Relaxed structures: SrAg2Te2

In SrAg2Te2, a fraction x of the Ag atoms was replaced by Cu. Every composition used one cell of 10 atoms with 4 of these sites, and the atoms and the lattice relaxed.

SrAg2Te2 (Fmmm), relaxed in HSE06 (our DFT code):
{"group": "Fmmm", "cell": {"a": 6.079, "b": 6.08, "c": 15.131}, "sites": [["Ag", "8f", 0.25, 0.25, 0.25], ["Sr", "4a", 0, 0, 0], ["Te", "8i", 0, 0, 0.38]]}

SrAg2Te2 (started in Fmmm), relaxed in PBEsol (our DFT code):
{"group": "I4/mmm", "cell": {"a": 4.218, "c": 14.865}, "sites": [["Ag", "4d", 0, 0.5, 0.25], ["Sr", "2a", 0, 0, 0], ["Te", "4e", 0, 0, 0.3809]]}

SrAg2Te2 (started in Fmmm), relaxed in r2SCAN (our DFT code):
{"group": "I4/mmm", "cell": {"a": 4.277, "c": 15.232}, "sites": [["Ag", "4d", 0, 0.5, 0.25], ["Sr", "2a", 0, 0, 0], ["Te", "4e", 0, 0, 0.3801]]}

SrAg2Te2 (started in Fmmm), relaxed in optPBE-vdW (VASP):
{"group": "I4/mmm", "cell": {"a": 4.304, "c": 15.363}, "sites": [["Ag", "4d", 0, 0.5, 0.25], ["Sr", "2a", 0, 0, 0], ["Te", "4e", 0, 0, 0.3821]]}

SrAg2Te2 (Fmmm), relaxed in PBEsol+D3 (SIESTA):
{"group": "Fmmm", "cell": {"a": 5.919, "b": 5.922, "c": 14.685}, "sites": [["Ag", "8f", 0.25, 0.25, 0.25], ["Sr", "4a", 0, 0, 0], ["Te", "8i", 0, 0, 0.3832]]}

Sr2CuAg3Te4 (C222), relaxed in PBEsol (our DFT code):
{"group": "C222", "cell": {"a": 5.947, "b": 14.606, "c": 5.927}, "sites": [["Ag", "2a", 0, 0, 0], ["Ag", "2c", 0, 0.5, 0.5], ["Ag", "2d", 0, 0, 0.5], ["Cu", "2b", 0, 0.5, 0], ["Sr", "4k", 0.25, 0.25, 0.7444], ["Te", "8l", 0.2388, 0.3722, 0.2385]]}

Sr2CuAg3Te4 (C222), relaxed in r2SCAN (our DFT code):
{"group": "C222", "cell": {"a": 6.034, "b": 14.936, "c": 6.01}, "sites": [["Ag", "2a", 0, 0, 0], ["Ag", "2c", 0, 0.5, 0.5], ["Ag", "2d", 0, 0, 0.5], ["Cu", "2b", 0, 0.5, 0], ["Sr", "4k", 0.25, 0.25, 0.746], ["Te", "8l", 0.2386, 0.3731, 0.2387]]}

Sr2CuAg3Te4 (C222), relaxed in optPBE-vdW (VASP):
{"group": "C222", "cell": {"a": 6.069, "b": 15.086, "c": 6.05}, "sites": [["Ag", "2a", 0, 0, 0], ["Ag", "2c", 0, 0.5, 0.5], ["Ag", "2d", 0, 0, 0.5], ["Cu", "2b", 0, 0.5, 0], ["Sr", "4k", 0.25, 0.25, 0.7452], ["Te", "8l", 0.2396, 0.371, 0.2394]]}

SrCuAgTe2 (I-4m2), relaxed in HSE06 (our DFT code):
{"group": "I-4m2", "cell": {"a": 4.241, "c": 14.713}, "sites": [["Ag", "2d", 0, 0.5, 0.75], ["Cu", "2c", 0, 0.5, 0.25], ["Sr", "2a", 0, 0, 0], ["Te", "4e", 0, 0, 0.3751]]}

SrCuAgTe2 (started in I-4m2), relaxed in PBEsol (our DFT code):
{"group": "F222", "cell": {"a": 5.884, "b": 5.885, "c": 14.439}, "sites": [["Ag", "4c", 0.25, 0.25, 0.25], ["Cu", "4d", 0.25, 0.25, 0.75], ["Sr", "4a", 0, 0, 0], ["Te", "8g", 0, 0, 0.3757]]}

SrCuAgTe2 (I-4m2), relaxed in r2SCAN (our DFT code):
{"group": "I-4m2", "cell": {"a": 4.221, "c": 14.735}, "sites": [["Ag", "2d", 0, 0.5, 0.75], ["Cu", "2c", 0, 0.5, 0.25], ["Sr", "2a", 0, 0, 0], ["Te", "4e", 0, 0, 0.3745]]}

SrCuAgTe2 (I-4m2), relaxed in optPBE-vdW (VASP):
{"group": "I-4m2", "cell": {"a": 4.249, "c": 14.899}, "sites": [["Ag", "2c", 0, 0.5, 0.25], ["Cu", "2d", 0, 0.5, 0.75], ["Sr", "2a", 0, 0, 0], ["Te", "4e", 0, 0, 0.3768]]}

SrCuAgTe2 (I-4m2), relaxed in PBEsol+D3 (SIESTA):
{"group": "I-4m2", "cell": {"a": 4.145, "c": 14.328}, "sites": [["Ag", "2d", 0, 0.5, 0.75], ["Cu", "2c", 0, 0.5, 0.25], ["Sr", "2a", 0, 0, 0], ["Te", "4e", 0, 0, 0.3778]]}

Sr2Cu3AgTe4 (C222), unstable to distortion according to a learned potential, relaxed in PBEsol (our DFT code):
{"group": "C222", "cell": {"a": 5.868, "b": 14.132, "c": 5.838}, "sites": [["Ag", "2c", 0, 0.5, 0.5], ["Cu", "2a", 0, 0, 0], ["Cu", "2b", 0, 0.5, 0], ["Cu", "2d", 0, 0, 0.5], ["Sr", "4k", 0.25, 0.25, 0.7444], ["Te", "8l", 0.2389, 0.1216, 0.2386]]}

Sr2Cu3AgTe4 (C222), unstable to distortion according to a learned potential, relaxed in r2SCAN (our DFT code):
{"group": "C222", "cell": {"a": 5.956, "b": 14.391, "c": 5.918}, "sites": [["Ag", "2c", 0, 0.5, 0.5], ["Cu", "2a", 0, 0, 0], ["Cu", "2b", 0, 0.5, 0], ["Cu", "2d", 0, 0, 0.5], ["Sr", "4k", 0.25, 0.25, 0.7457], ["Te", "8l", 0.2386, 0.1203, 0.2387]]}

Sr2Cu3AgTe4 (C222), unstable to distortion according to a learned potential, relaxed in optPBE-vdW (VASP):
{"group": "C222", "cell": {"a": 5.995, "b": 14.562, "c": 5.964}, "sites": [["Ag", "2c", 0, 0.5, 0.5], ["Cu", "2a", 0, 0, 0], ["Cu", "2b", 0, 0.5, 0], ["Cu", "2d", 0, 0, 0.5], ["Sr", "4k", 0.25, 0.25, 0.7449], ["Te", "8l", 0.2392, 0.1226, 0.239]]}

SrCu2Te2 (Fmmm), relaxed in HSE06 (our DFT code):
{"group": "Fmmm", "cell": {"a": 5.905, "b": 5.906, "c": 14.185}, "sites": [["Cu", "8f", 0.25, 0.25, 0.25], ["Sr", "4a", 0, 0, 0], ["Te", "8i", 0, 0, 0.3682]]}

SrCu2Te2 (started in Fmmm), relaxed in PBEsol (our DFT code):
{"group": "I4/mmm", "cell": {"a": 4.098, "c": 13.922}, "sites": [["Cu", "4d", 0, 0.5, 0.25], ["Sr", "2a", 0, 0, 0], ["Te", "4e", 0, 0, 0.3685]]}

SrCu2Te2 (started in Fmmm), relaxed in r2SCAN (our DFT code):
{"group": "I4/mmm", "cell": {"a": 4.155, "c": 14.151}, "sites": [["Cu", "4d", 0, 0.5, 0.25], ["Sr", "2a", 0, 0, 0], ["Te", "4e", 0, 0, 0.3671]]}

SrCu2Te2 (Fmmm), relaxed in optPBE-vdW (VASP):
{"group": "Fmmm", "cell": {"a": 5.923, "b": 5.924, "c": 14.322}, "sites": [["Cu", "8f", 0.25, 0.25, 0.25], ["Sr", "4a", 0, 0, 0], ["Te", "8i", 0, 0, 0.3695]]}
